Relaxed structures: ZrMn2P2

Films of ZrMn2P2 with (100) faces were cut to different thicknesses. Each has the bulk's composition, and bare surfaces. Indices refer to the conventional cell of the ordered crystal (I4/mmm). The in-plane lattice was held at the bulk's, and all atoms relaxed.

ZrMn2P2 (I4/mmm), relaxed in PBEsol (GPAW):
{"group": "I4/mmm", "cell": {"a": 3.796, "c": 8.999}, "sites": [["Mn", "4d", 0, 0.5, 0.25], ["P", "4e", 0, 0, 0.3713], ["Zr", "2a", 0, 0, 0]]}

The (100) surface of ZrMn2P2 (I4/mmm), 3.8 Å film, spin-polarized, relaxed in PBEsol (GPAW):
10
Lattice="8.9988 0 0 0 3.7961 0 0 0 14.8955" pbc="T T F"
P 1.188 1.898 6.068
P 7.811 1.898 6.068
Mn 2.24 0 6.817
Mn 6.759 0 6.817
Zr 4.499 1.898 7.146
Zr 0 0 7.75
Mn 2.259 1.898 8.078
Mn 6.739 1.898 8.078
P 3.311 0 8.827
P 5.687 0 8.827

The (100) surface of ZrMn2P2 (I4/mmm), 5.7 Å film, spin-polarized, relaxed in PBEsol (GPAW):
15
Lattice="8.9988 0 0 0 3.7961 0 0 0 16.791" pbc="T T F"
P 1.145 1.898 6.407
P 7.854 1.898 6.407
Mn 2.246 0 6.487
Mn 6.752 0 6.487
Zr 4.499 1.898 6.779
Zr 0 0 8.396
P 3.321 0 8.396
P 5.678 0 8.396
Mn 2.205 1.898 8.396
Mn 6.794 1.898 8.396
Zr 4.499 1.898 10.012
Mn 2.246 0 10.304
Mn 6.752 0 10.304
P 1.145 1.898 10.384
P 7.854 1.898 10.384

The (100) surface of ZrMn2P2 (I4/mmm), 7.6 Å film, relaxed in PBEsol (GPAW) (doubtful):
20
Lattice="8.9988 0 0 0 3.7961 0 0 0 18.6865" pbc="T T F"
P 1.175 1.898 6.405
P 7.824 1.898 6.405
Mn 2.259 0 6.523
Mn 6.74 0 6.523
Zr 4.499 1.898 6.774
Zr 0 0 8.393
P 3.327 0 8.391
P 5.672 0 8.391
Mn 2.219 1.898 8.394
Mn 6.78 1.898 8.394
Mn 2.28 0 10.293
Mn 6.719 0 10.293
P 1.173 1.898 10.296
Zr 4.499 1.898 10.293
P 7.826 1.898 10.296
Zr 0 0 11.913
Mn 2.241 1.898 12.163
Mn 6.758 1.898 12.163
P 3.325 0 12.281
P 5.674 0 12.281
